Relaxed structures: AlAs

Shear strain was applied to AlAs between [0001] and [11-20]. The strain is the decrease of the right angle between them, in hundredths of a radian. Only the atoms relaxed in the strained cells.

AlAs (P63mc), +1.5% shear strain between [0001] and [11-20], relaxed in PBEsol (Quantum ESPRESSO):
{"group": "Cc", "cell": {"a": 4.007, "b": 6.94, "c": 6.588, "beta": 90.86}, "sites": [["Al", "4a", 0.4989, 0.1667, 0.4992], ["As", "4a", 0.0011, 0.3334, 0.6248]]}

AlAs (P63mc), +3% shear strain between [0001] and [11-20], relaxed in PBEsol (Quantum ESPRESSO):
{"group": "Cc", "cell": {"a": 4.007, "b": 6.94, "c": 6.588, "beta": 91.72}, "sites": [["Al", "4a", 0.4979, 0.1669, 0.4992], ["As", "4a", 0.0021, 0.3336, 0.6248]]}

AlAs (P63mc), +4.5% shear strain between [0001] and [11-20], relaxed in PBEsol (Quantum ESPRESSO):
{"group": "Cc", "cell": {"a": 4.008, "b": 6.94, "c": 6.589, "beta": 92.58}, "sites": [["Al", "4a", 0.4968, 0.1671, 0.4991], ["As", "4a", 0.0032, 0.3339, 0.6249]]}
